Relaxed structures: PbSi5C6

In PbSi5C6, every Si atom was replaced by Ge or Sn. Each began in the structure of PbSi5C6, and the atoms and the lattice relaxed within its symmetry.

PbGe5C6 (P3m1), held on the lattice of PbSi5C6, relaxed in PBEsol (GPAW):
{"group": "P3m1", "cell": {"a": 3.181, "c": 15.781}, "sites": [["C", "1a", 0, 0, 0.3835], ["C", "1a", 0, 0, 0.866], ["C", "1b", "1/3", "2/3", 0.0267], ["C", "1b", "1/3", "2/3", 0.7054], ["C", "1c", "2/3", "1/3", 0.2255], ["C", "1c", "2/3", "1/3", 0.5449], ["Ge", "1a", 0, 0, 0.5053], ["Ge", "1a", 0, 0, 0.9879], ["Ge", "1b", "1/3", "2/3", 0.8267], ["Ge", "1c", "2/3", "1/3", 0.3442], ["Ge", "1c", "2/3", "1/3", 0.6661], ["Pb", "1b", "1/3", "2/3", 0.1641]]}
